Relaxed structures: ZnGa2O4

The amount of Hf in ZnGa2O4 was varied, by putting it in place of one Zn atom in cells of 56 and 28 atoms. In each cell the atoms and the lattice relaxed.

ZnGa2O4 (Fd-3m), relaxed in r2SCAN+SOC:
{"group": "Fd-3m", "origin": 2, "cell": {"a": 8.328}, "sites": [["Ga", "16d", 0, 0, 0.5], ["O", "32e", 0.0116, 0.0116, 0.7384], ["Zn", "8a", 0.125, 0.125, 0.125]]}

Hf substituting for Zn in ZnGa2O4 (Fd-3m), 12.5% Hf, relaxed in r2SCAN:
{"group": "P-43m", "cell": {"a": 8.413}, "sites": [["Ga", "4e", 0.1245, 0.1245, 0.8755], ["Ga", "12i", 0.1174, 0.3729, 0.6271], ["Hf", "1b", 0.5, 0.5, 0.5], ["O", "4e", 0.1128, 0.1128, 0.1128], ["O", "4e", 0.3655, 0.3655, 0.6345], ["O", "12i", 0.1163, 0.3883, 0.3883], ["O", "12i", 0.1383, 0.1383, 0.6364], ["Zn", "3d", 0, 0, 0.5], ["Zn", "4e", 0.248, 0.248, 0.248]]}

Hf substituting for Zn in ZnGa2O4 (Fd-3m), 12.5% Hf, relaxed in PBEsol:
{"group": "P-43m", "cell": {"a": 8.422}, "sites": [["Ga", "4e", 0.1245, 0.1245, 0.8755], ["Ga", "12i", 0.1175, 0.3729, 0.6271], ["Hf", "1b", 0.5, 0.5, 0.5], ["O", "4e", 0.1132, 0.1132, 0.1132], ["O", "4e", 0.3657, 0.3657, 0.6343], ["O", "12i", 0.1168, 0.388, 0.388], ["O", "12i", 0.138, 0.138, 0.636], ["Zn", "3d", 0, 0, 0.5], ["Zn", "4e", 0.2482, 0.2482, 0.2482]]}

Hf substituting for Zn in ZnGa2O4 (Fd-3m), 25% Hf, relaxed in r2SCAN:
{"group": "P-4m2", "cell": {"a": 6.007, "c": 8.496}, "sites": [["Ga", "4j", 0, 0.2532, 0.3828], ["Ga", "4k", 0.2607, 0.5, 0.1288], ["Hf", "1a", 0, 0, 0], ["O", "4j", 0, 0.2216, 0.6157], ["O", "4j", 0, 0.2703, 0.1319], ["O", "4k", 0.2216, 0.5, 0.3596], ["O", "4k", 0.2703, 0.5, 0.8895], ["Zn", "1c", 0.5, 0.5, 0.5], ["Zn", "2g", 0, 0.5, 0.7454]]}

Hf substituting for Zn in ZnGa2O4 (Fd-3m), 25% Hf, relaxed in PBEsol:
{"group": "P-4m2", "cell": {"a": 6.012, "c": 8.503}, "sites": [["Ga", "4j", 0, 0.2531, 0.3828], ["Ga", "4k", 0.2608, 0.5, 0.1288], ["Hf", "1a", 0, 0, 0], ["O", "4j", 0, 0.2223, 0.6161], ["O", "4j", 0, 0.2694, 0.1319], ["O", "4k", 0.2225, 0.5, 0.3603], ["O", "4k", 0.2693, 0.5, 0.8892], ["Zn", "1c", 0.5, 0.5, 0.5], ["Zn", "2g", 0, 0.5, 0.7457]]}

Hf substituting for Zn in ZnGa2O4 (Fd-3m), 25% Hf, relaxed in r2SCAN+SOC:
{"group": "P-4m2", "cell": {"a": 6.006, "c": 8.495}, "sites": [["Ga", "4j", 0, 0.2532, 0.3828], ["Ga", "4k", 0.2607, 0.5, 0.1288], ["Hf", "1a", 0, 0, 0], ["O", "4j", 0, 0.2216, 0.6156], ["O", "4j", 0, 0.2703, 0.1319], ["O", "4k", 0.2216, 0.5, 0.3596], ["O", "4k", 0.2703, 0.5, 0.8894], ["Zn", "1c", 0.5, 0.5, 0.5], ["Zn", "2g", 0, 0.5, 0.7453]]}
